Relaxed structures: BeZnSi2As4

In BeZnSi2As4, a fraction x of the Si atoms was replaced by Ge. Every composition used one cell of 24 atoms with 6 of these sites, and the atoms and the lattice relaxed.

BeZnSi2As4 (C2), relaxed in r2SCAN (VASP):
{"group": "C2", "cell": {"a": 7.736, "b": 10.805, "c": 12.237, "beta": 108.43}, "sites": [["As", "4c", 0.0729, 0.0437, 0.6571], ["As", "4c", 0.0848, 0.7896, 0.1756], ["As", "4c", 0.0887, 0.5485, 0.6623], ["As", "4c", 0.0925, 0.2844, 0.172], ["As", "4c", 0.2416, 0.0375, 0.9917], ["As", "4c", 0.2486, 0.7956, 0.5089], ["Be", "2b", 0, 0.918, 0.5], ["Be", "4c", 0.1662, 0.1674, 0.3353], ["Si", "2a", 0, 0.1648, 0], ["Si", "2b", 0, 0.4179, 0.5], ["Si", "4c", 0.1605, 0.9157, 0.8235], ["Si", "4c", 0.1705, 0.6673, 0.343], ["Zn", "2a", 0, 0.6667, 0], ["Zn", "4c", 0.1623, 0.4168, 0.8317]]}

Be3Zn3Si5GeAs12 (P1), relaxed in PBEsol (VASP):
24
Lattice="2.7331 2.7348 -5.4159 2.7338 2.7326 5.4152 5.4696 -10.9375 0.0026" pbc="T T T"
As 6.915 -4.077 -4.149
As 4.054 -1.289 -4.022
Si 8.187 -5.464 -2.719
Zn 5.459 -2.771 -2.718
Si 2.669 0.09 -2.695
As 6.666 -6.754 -1.418
As 4.116 -4.174 -1.277
As 6.922 -1.441 -1.338
As 4.065 1.391 -1.344
Ge 8.11 -8.12 0.004
Be 5.481 -5.456 -0.006
Be 10.907 -5.464 -0.004
Si 8.297 -2.82 -0.009
Si 2.73 -2.73 0.017
Zn 5.485 -0.027 0.001
As 6.725 -9.627 1.317
As 6.884 -4.229 1.326
As 9.55 -6.674 1.371
As 4.151 -1.456 1.401
Be 8.193 -5.461 2.702
Si 5.548 -2.83 2.718
Zn 2.755 0.031 2.71
As 6.959 -6.887 4.016
As 4.08 1.456 4.144

BeZnSiGeAs4 (C2), relaxed in r2SCAN (VASP):
{"group": "C2", "cell": {"a": 7.783, "b": 10.926, "c": 12.311, "beta": 108.43}, "sites": [["As", "4c", 0.0758, 0.2824, 0.666], ["As", "4c", 0.0822, 0.787, 0.6532], ["As", "4c", 0.0851, 0.5463, 0.1758], ["As", "4c", 0.0853, 0.0516, 0.1718], ["As", "4c", 0.2335, 0.0399, 0.4909], ["As", "4c", 0.2478, 0.2936, 0.0041], ["Be", "2b", 0, 0.9151, 0.5], ["Be", "4c", 0.1688, 0.1659, 0.3354], ["Ge", "2b", 0, 0.4157, 0.5], ["Ge", "4c", 0.1627, 0.9176, 0.8234], ["Si", "2a", 0, 0.1689, 0], ["Si", "4c", 0.1728, 0.6659, 0.3433], ["Zn", "2a", 0, 0.6666, 0], ["Zn", "4c", 0.1692, 0.4166, 0.8313]]}

BeZnSiGeAs4 (C2), relaxed in PBEsol (VASP):
{"group": "C2", "cell": {"a": 7.762, "b": 10.912, "c": 12.276, "beta": 108.43}, "sites": [["As", "4c", 0.0742, 0.282, 0.6666], ["As", "4c", 0.0829, 0.7869, 0.6517], ["As", "4c", 0.0835, 0.5463, 0.1754], ["As", "4c", 0.0866, 0.0519, 0.173], ["As", "4c", 0.2312, 0.0397, 0.4895], ["As", "4c", 0.2489, 0.2939, 0.0038], ["Be", "2b", 0, 0.9155, 0.5], ["Be", "4c", 0.1694, 0.1661, 0.3355], ["Ge", "2b", 0, 0.4158, 0.5], ["Ge", "4c", 0.1625, 0.9175, 0.8226], ["Si", "2a", 0, 0.1688, 0], ["Si", "4c", 0.1732, 0.6659, 0.344], ["Zn", "2a", 0, 0.6664, 0], ["Zn", "4c", 0.1698, 0.4165, 0.8312]]}

Be3Zn3SiGe5As12 (C2), relaxed in PBEsol (VASP):
{"group": "C2", "cell": {"a": 7.794, "b": 10.988, "c": 12.328, "beta": 108.42}, "sites": [["As", "4c", 0.0619, 0.044, 0.6517], ["As", "4c", 0.0886, 0.2836, 0.1779], ["As", "4c", 0.0897, 0.7883, 0.1717], ["As", "4c", 0.0959, 0.5473, 0.6619], ["As", "4c", 0.2491, 0.5361, 0.0029], ["As", "4c", 0.2495, 0.7998, 0.5139], ["Be", "2b", 0, 0.918, 0.5], ["Be", "4c", 0.167, 0.1677, 0.3372], ["Ge", "2a", 0, 0.1649, 0], ["Ge", "4c", 0.1599, 0.9154, 0.8228], ["Ge", "4c", 0.1724, 0.6672, 0.3452], ["Si", "2b", 0, 0.4187, 0.5], ["Zn", "2a", 0, 0.6658, 0], ["Zn", "4c", 0.161, 0.4169, 0.8288]]}

BeZnGe2As4 (C2), relaxed in PBEsol (VASP):
{"group": "C2", "cell": {"a": 7.81, "b": 11.028, "c": 12.35, "beta": 108.43}, "sites": [["As", "4c", 0.0626, 0.0441, 0.6516], ["As", "4c", 0.0883, 0.2841, 0.1774], ["As", "4c", 0.0896, 0.7892, 0.1714], ["As", "4c", 0.0985, 0.5489, 0.6666], ["As", "4c", 0.2437, 0.7963, 0.5142], ["As", "4c", 0.2494, 0.5368, 0.004], ["Be", "2b", 0, 0.9179, 0.5], ["Be", "4c", 0.1663, 0.1673, 0.336], ["Ge", "2a", 0, 0.1649, 0], ["Ge", "2b", 0, 0.4178, 0.5], ["Ge", "4c", 0.1597, 0.9157, 0.8223], ["Ge", "4c", 0.1709, 0.6672, 0.3441], ["Zn", "2a", 0, 0.6665, 0], ["Zn", "4c", 0.1618, 0.4168, 0.8311]]}
